Ag2CaSnS4 (I-42m)

This crystal was modelled from Ag2ZnSnS4 (I-42m) by replacing Zn by Ca.

We optimised the atoms and lattice with plane-wave r2SCAN in our DFT code, keeping the symmetry. For comparison we relaxed it with the hybrid HSE06 (VASP), PBEsol (our DFT code) and the machine-learned potential PET-MAD-S 1.6.

Computing times, on virtual CPUs of a shared AMD EPYC server
Method | k-points | One run
r2SCAN (our DFT code) | 5×5×5 | 57 s on 1 CPU
PBEsol (our DFT code) | 5×5×5 | 35 s on 1 CPU
LAK (VASP) | 5×5×5 | not given
MS0 (VASP) | 5×5×5 | not given
HSEsol (VASP) | 3×3×3 | not given
HSE06 (VASP) | 3×3×3 | not given
PET-MAD-S 1.6 | n/a | under 1 s on 1 CPU
One run is the wall time to compute the 8-atom cell from scratch, at fixed geometry with those k-points, plus any analysis of its bands, orbitals and charges, which differs between methods. Semilocal runs correct the energies, forces and stresses of HSE06 (VASP) for a coarse k-mesh, and a single run's time leaves them out.

The cell's proportions changed by 24% as it relaxed. The formation energy's elemental references include the S8 molecule. The HSE06 k-mesh is coarse, which can put its gap about 0.05 eV off.

data_Ag2CaSnS4
_symmetry_space_group_name_H-M 'I-42m'
_symmetry_Int_Tables_number 121
_cell_length_a 6.158
_cell_length_b 6.158
_cell_length_c 10.814
_cell_angle_alpha 90
_cell_angle_beta 90
_cell_angle_gamma 90
loop_
_atom_site_label
_atom_site_fract_x
_atom_site_fract_y
_atom_site_fract_z
S1 0.2735 0.2735 0.1277
Ca1 0 0 0
Ag1 0 0.5 0.25
Sn1 0 0 0.5

Ca has 4 S at 2.75 Å; Ag has 4 S at 2.56 Å; Sn has 4 S at 2.41 Å.

Property | r2SCAN | HSE06 | PBEsol | PET-MAD-S 1.6
Band gap (eV) | 1.44 | 2.17 | 0.91 | n/a
Formation energy (eV/atom) | −0.828 | −0.781 | −0.696 | −0.827
Volume per atom (Å³) | 25.63 | 25.89 | 24.74 | 25.43
Bulk modulus (GPa) | n/a | n/a | 53 | 42
Harmonic-mean electron mass (m_e) | 0.259 | n/a | 0.197 | n/a
Shear modulus (GPa) | n/a | n/a | 9 | 7
Highest TO phonon at Γ (cm⁻¹) | 344 | n/a | 340 | 337

In r2SCAN the gap is direct; the valence edge is mainly S p and Ag d.

At 0 K, r2SCAN finds a vibration that is very soft or unstable.